Relaxed structures: SnSi7

Biaxial strain was applied to SnSi7 in the (0001) plane. Positive strain is tensile. The atoms and the rest of the lattice relaxed, so that the only stress is the imposed one.

SnSi7 (R3m), relaxed in MS0 (VASP):
{"group": "R3m", "cell": {"a": 3.94, "c": 38.839}, "sites": [["Si", "3a", 0, 0, 0.0576], ["Si", "3a", 0, 0, 0.311], ["Si", "3a", 0, 0, 0.3718], ["Si", "3a", 0, 0, 0.5641], ["Si", "3a", 0, 0, 0.6249], ["Si", "3a", 0, 0, 0.8179], ["Si", "3a", 0, 0, 0.8781], ["Sn", "3a", 0, 0, 0.1245]]}

SnSi7 (R3m), -1% biaxial strain in the (0001) plane, relaxed in r2SCAN (VASP):
{"group": "R3m", "cell": {"a": 3.903, "c": 38.937}, "sites": [["Si", "3a", 0, 0, 0.1219], ["Si", "3a", 0, 0, 0.1819], ["Si", "3a", 0, 0, 0.3752], ["Si", "3a", 0, 0, 0.4357], ["Si", "3a", 0, 0, 0.6283], ["Si", "3a", 0, 0, 0.6889], ["Si", "3a", 0, 0, 0.9422], ["Sn", "3a", 0, 0, 0.8757]]}

SnSi7 (R3m), -1% biaxial strain in the (0001) plane, relaxed in PBEsol (Quantum ESPRESSO):
{"group": "R3m", "cell": {"a": 3.888, "c": 38.935}, "sites": [["Si", "3a", 0, 0, 0.1216], ["Si", "3a", 0, 0, 0.1815], ["Si", "3a", 0, 0, 0.3751], ["Si", "3a", 0, 0, 0.4355], ["Si", "3a", 0, 0, 0.6285], ["Si", "3a", 0, 0, 0.689], ["Si", "3a", 0, 0, 0.9425], ["Sn", "3a", 0, 0, 0.8762]]}

SnSi7 (R3m), -1% biaxial strain in the (0001) plane, relaxed in MS0 (VASP):
{"group": "R3m", "cell": {"a": 3.901, "c": 38.988}, "sites": [["Si", "3a", 0, 0, 0.122], ["Si", "3a", 0, 0, 0.1819], ["Si", "3a", 0, 0, 0.3753], ["Si", "3a", 0, 0, 0.4357], ["Si", "3a", 0, 0, 0.6284], ["Si", "3a", 0, 0, 0.6889], ["Si", "3a", 0, 0, 0.9423], ["Sn", "3a", 0, 0, 0.8757]]}

SnSi7 (R3m), -2% biaxial strain in the (0001) plane, relaxed in r2SCAN (VASP):
{"group": "R3m", "cell": {"a": 3.864, "c": 39.143}, "sites": [["Si", "3a", 0, 0, 0.1219], ["Si", "3a", 0, 0, 0.1815], ["Si", "3a", 0, 0, 0.3753], ["Si", "3a", 0, 0, 0.4355], ["Si", "3a", 0, 0, 0.6286], ["Si", "3a", 0, 0, 0.6888], ["Si", "3a", 0, 0, 0.9423], ["Sn", "3a", 0, 0, 0.8762]]}

SnSi7 (R3m), -2% biaxial strain in the (0001) plane, relaxed in PBEsol (Quantum ESPRESSO):
{"group": "R3m", "cell": {"a": 3.848, "c": 39.148}, "sites": [["Si", "3a", 0, 0, 0.0576], ["Si", "3a", 0, 0, 0.3112], ["Si", "3a", 0, 0, 0.3713], ["Si", "3a", 0, 0, 0.5647], ["Si", "3a", 0, 0, 0.6248], ["Si", "3a", 0, 0, 0.8187], ["Si", "3a", 0, 0, 0.8782], ["Sn", "3a", 0, 0, 0.1235]]}

SnSi7 (R3m), -2% biaxial strain in the (0001) plane, relaxed in MS0 (VASP):
{"group": "R3m", "cell": {"a": 3.861, "c": 39.141}, "sites": [["Si", "3a", 0, 0, 0.0579], ["Si", "3a", 0, 0, 0.3112], ["Si", "3a", 0, 0, 0.3715], ["Si", "3a", 0, 0, 0.5644], ["Si", "3a", 0, 0, 0.6246], ["Si", "3a", 0, 0, 0.8184], ["Si", "3a", 0, 0, 0.878], ["Sn", "3a", 0, 0, 0.1241]]}

SnSi7 (R3m), -3% biaxial strain in the (0001) plane, relaxed in r2SCAN (VASP):
{"group": "R3m", "cell": {"a": 3.825, "c": 39.354}, "sites": [["Si", "3a", 0, 0, 0.122], ["Si", "3a", 0, 0, 0.1812], ["Si", "3a", 0, 0, 0.3754], ["Si", "3a", 0, 0, 0.4352], ["Si", "3a", 0, 0, 0.6288], ["Si", "3a", 0, 0, 0.6887], ["Si", "3a", 0, 0, 0.9422], ["Sn", "3a", 0, 0, 0.8766]]}

SnSi7 (R3m), -3% biaxial strain in the (0001) plane, relaxed in PBEsol (Quantum ESPRESSO):
{"group": "R3m", "cell": {"a": 3.809, "c": 39.396}, "sites": [["Si", "3a", 0, 0, 0.0577], ["Si", "3a", 0, 0, 0.3114], ["Si", "3a", 0, 0, 0.3711], ["Si", "3a", 0, 0, 0.5649], ["Si", "3a", 0, 0, 0.6246], ["Si", "3a", 0, 0, 0.8191], ["Si", "3a", 0, 0, 0.8781], ["Sn", "3a", 0, 0, 0.1231]]}

SnSi7 (R3m), -3% biaxial strain in the (0001) plane, relaxed in MS0 (VASP):
{"group": "R3m", "cell": {"a": 3.822, "c": 39.331}, "sites": [["Si", "3a", 0, 0, 0.0578], ["Si", "3a", 0, 0, 0.3114], ["Si", "3a", 0, 0, 0.3713], ["Si", "3a", 0, 0, 0.5646], ["Si", "3a", 0, 0, 0.6245], ["Si", "3a", 0, 0, 0.8188], ["Si", "3a", 0, 0, 0.878], ["Sn", "3a", 0, 0, 0.1236]]}

SnSi7 (R3m), -3% biaxial strain in the (0001) plane, other dimensions held, relaxed in r2SCAN (VASP):
{"group": "R3m", "cell": {"a": 3.825, "c": 38.771}, "sites": [["Si", "3a", 0, 0, 0.1217], ["Si", "3a", 0, 0, 0.1813], ["Si", "3a", 0, 0, 0.3752], ["Si", "3a", 0, 0, 0.4354], ["Si", "3a", 0, 0, 0.6286], ["Si", "3a", 0, 0, 0.6888], ["Si", "3a", 0, 0, 0.9424], ["Sn", "3a", 0, 0, 0.8765]]}

SnSi7 (R3m), -3% biaxial strain in the (0001) plane, other dimensions held, relaxed in PBEsol (Quantum ESPRESSO):
{"group": "R3m", "cell": {"a": 3.809, "c": 38.729}, "sites": [["Si", "3a", 0, 0, 0.0576], ["Si", "3a", 0, 0, 0.3112], ["Si", "3a", 0, 0, 0.3713], ["Si", "3a", 0, 0, 0.5647], ["Si", "3a", 0, 0, 0.6248], ["Si", "3a", 0, 0, 0.8188], ["Si", "3a", 0, 0, 0.8783], ["Sn", "3a", 0, 0, 0.1233]]}

SnSi7 (R3m), -3% biaxial strain in the (0001) plane, other dimensions held, relaxed in MS0 (VASP):
{"group": "R3m", "cell": {"a": 3.822, "c": 38.84}, "sites": [["Si", "3a", 0, 0, 0.0578], ["Si", "3a", 0, 0, 0.3113], ["Si", "3a", 0, 0, 0.3714], ["Si", "3a", 0, 0, 0.5645], ["Si", "3a", 0, 0, 0.6246], ["Si", "3a", 0, 0, 0.8186], ["Si", "3a", 0, 0, 0.8781], ["Sn", "3a", 0, 0, 0.1237]]}
